Relaxed structures: MgPd5P

In MgPd5P, one Mg atom in 4 was replaced by Li, Cu or Cd. All runs used one cell of 28 atoms, in which the atoms and the lattice relaxed.

MgPd5P (P4/mmm), relaxed in PBEsol (Quantum ESPRESSO):
{"group": "P4/mmm", "cell": {"a": 3.887, "c": 6.856}, "sites": [["Mg", "1c", 0.5, 0.5, 0], ["P", "1b", 0, 0, 0.5], ["Pd", "1a", 0, 0, 0], ["Pd", "4i", 0, 0.5, 0.2961]]}

MgPd5P (P4/mmm), relaxed in TPSS (VASP):
{"group": "P4/mmm", "cell": {"a": 3.916, "c": 6.896}, "sites": [["Mg", "1c", 0.5, 0.5, 0], ["P", "1b", 0, 0, 0.5], ["Pd", "1a", 0, 0, 0], ["Pd", "4i", 0, 0.5, 0.296]]}

Li substituting for Mg in MgPd5P (P4/mmm), 1 in 4, relaxed in PBEsol (Quantum ESPRESSO):
{"group": "I4/mmm", "cell": {"a": 7.763, "c": 13.672}, "sites": [["Li", "2a", 0, 0, 0], ["Mg", "2b", 0, 0, 0.5], ["Mg", "4c", 0, 0.5, 0], ["P", "8f", 0.25, 0.25, 0.25], ["Pd", "8h", 0.2479, 0.2479, 0], ["Pd", "16n", 0, 0.2491, 0.1481], ["Pd", "16n", 0, 0.2506, 0.3527]]}

Cu substituting for Mg in MgPd5P (P4/mmm), 1 in 4, relaxed in PBEsol (Quantum ESPRESSO):
{"group": "I4/mmm", "cell": {"a": 7.767, "c": 13.611}, "sites": [["Cu", "2a", 0, 0, 0], ["Mg", "2b", 0, 0, 0.5], ["Mg", "4c", 0, 0.5, 0], ["P", "8f", 0.25, 0.25, 0.25], ["Pd", "8h", 0.2472, 0.2472, 0], ["Pd", "16n", 0, 0.2458, 0.1464], ["Pd", "16n", 0, 0.2513, 0.3518]]}

Cd substituting for Mg in MgPd5P (P4/mmm), 1 in 4, relaxed in PBEsol (Quantum ESPRESSO):
{"group": "I4/mmm", "cell": {"a": 7.79, "c": 13.746}, "sites": [["Cd", "2b", 0, 0, 0.5], ["Mg", "2a", 0, 0, 0], ["Mg", "4c", 0, 0.5, 0], ["P", "8f", 0.25, 0.25, 0.25], ["Pd", "8h", 0.2475, 0.2475, 0], ["Pd", "16n", 0, 0.2497, 0.1485], ["Pd", "16n", 0, 0.251, 0.3514]]}

Cd substituting for Mg in MgPd5P (P4/mmm), 1 in 4, relaxed in TPSS (VASP):
{"group": "I4/mmm", "cell": {"a": 7.848, "c": 13.827}, "sites": [["Cd", "2a", 0, 0, 0], ["Mg", "2b", 0, 0, 0.5], ["Mg", "4c", 0, 0.5, 0], ["P", "8f", 0.25, 0.25, 0.25], ["Pd", "8h", 0.2475, 0.2475, 0.5], ["Pd", "16n", 0, 0.2496, 0.3515], ["Pd", "16n", 0, 0.2511, 0.1485]]}
